Relaxed structures: Zn5S3Se2

In Zn5S3Se2, every Zn atom was replaced by Mg, Cd or Hg. Each began in the structure of Zn5S3Se2, and the atoms and the lattice relaxed within its symmetry.

Zn5S3Se2 (started in Cm), relaxed in LDA (CP2K):
{"group": "R3m", "cell": {"a": 3.829, "c": 47.074}, "sites": [["S", "3a", 0, 0, 0.049], ["S", "3a", 0, 0, 0.318], ["S", "3a", 0, 0, 0.5168], ["Se", "3a", 0, 0, 0.7823], ["Se", "3a", 0, 0, 0.9168], ["Zn", "3a", 0, 0, 0], ["Zn", "3a", 0, 0, 0.2692], ["Zn", "3a", 0, 0, 0.468], ["Zn", "3a", 0, 0, 0.7309], ["Zn", "3a", 0, 0, 0.8655]]}

Mg5S3Se2 (R3m), relaxed in PBEsol (VASP):
{"group": "R3m", "cell": {"a": 4.084, "c": 49.663}, "sites": [["Mg", "3a", 0, 0, 0.0004], ["Mg", "3a", 0, 0, 0.1349], ["Mg", "3a", 0, 0, 0.2693], ["Mg", "3a", 0, 0, 0.532], ["Mg", "3a", 0, 0, 0.7309], ["S", "3a", 0, 0, 0.4828], ["S", "3a", 0, 0, 0.6817], ["S", "3a", 0, 0, 0.951], ["Se", "3a", 0, 0, 0.083], ["Se", "3a", 0, 0, 0.2174]]}

Mg5S3Se2 (R3m), relaxed in LDA (CP2K):
{"group": "R3m", "cell": {"a": 4.072, "c": 49.684}, "sites": [["Mg", "3a", 0, 0, 0.2689], ["Mg", "3a", 0, 0, 0.4679], ["Mg", "3a", 0, 0, 0.731], ["Mg", "3a", 0, 0, 0.8652], ["Mg", "3a", 0, 0, 0.9999], ["S", "3a", 0, 0, 0.0491], ["S", "3a", 0, 0, 0.3181], ["S", "3a", 0, 0, 0.517], ["Se", "3a", 0, 0, 0.7826], ["Se", "3a", 0, 0, 0.9169]]}

Cd5S3Se2 (R3m), relaxed in PBEsol (VASP):
{"group": "R3m", "cell": {"a": 4.196, "c": 51.416}, "sites": [["Cd", "3a", 0, 0, 0.269], ["Cd", "3a", 0, 0, 0.4679], ["Cd", "3a", 0, 0, 0.7311], ["Cd", "3a", 0, 0, 0.8655], ["Cd", "3a", 0, 0, 0.9999], ["S", "3a", 0, 0, 0.0492], ["S", "3a", 0, 0, 0.3181], ["S", "3a", 0, 0, 0.517], ["Se", "3a", 0, 0, 0.7824], ["Se", "3a", 0, 0, 0.9168]]}

Cd5S3Se2 (R3m), relaxed in LDA (CP2K):
{"group": "R3m", "cell": {"a": 4.167, "c": 51.122}, "sites": [["Cd", "3a", 0, 0, 0.2688], ["Cd", "3a", 0, 0, 0.4678], ["Cd", "3a", 0, 0, 0.7313], ["Cd", "3a", 0, 0, 0.8656], ["Cd", "3a", 0, 0, 0], ["S", "3a", 0, 0, 0.0492], ["S", "3a", 0, 0, 0.318], ["S", "3a", 0, 0, 0.5169], ["Se", "3a", 0, 0, 0.7824], ["Se", "3a", 0, 0, 0.9167]]}

Hg5S3Se2 (R3m), relaxed in PBEsol (VASP):
{"group": "R3m", "cell": {"a": 4.233, "c": 51.983}, "sites": [["Hg", "3a", 0, 0, 0.269], ["Hg", "3a", 0, 0, 0.468], ["Hg", "3a", 0, 0, 0.7311], ["Hg", "3a", 0, 0, 0.8655], ["Hg", "3a", 0, 0, 0], ["S", "3a", 0, 0, 0.0492], ["S", "3a", 0, 0, 0.318], ["S", "3a", 0, 0, 0.5169], ["Se", "3a", 0, 0, 0.7823], ["Se", "3a", 0, 0, 0.9167]]}

Hg5S3Se2 (R3m), relaxed in LDA (CP2K):
{"group": "R3m", "cell": {"a": 4.189, "c": 51.508}, "sites": [["Hg", "3a", 0, 0, 0], ["Hg", "3a", 0, 0, 0.2691], ["Hg", "3a", 0, 0, 0.468], ["Hg", "3a", 0, 0, 0.7311], ["Hg", "3a", 0, 0, 0.8656], ["S", "3a", 0, 0, 0.0492], ["S", "3a", 0, 0, 0.318], ["S", "3a", 0, 0, 0.5169], ["Se", "3a", 0, 0, 0.7822], ["Se", "3a", 0, 0, 0.9166]]}
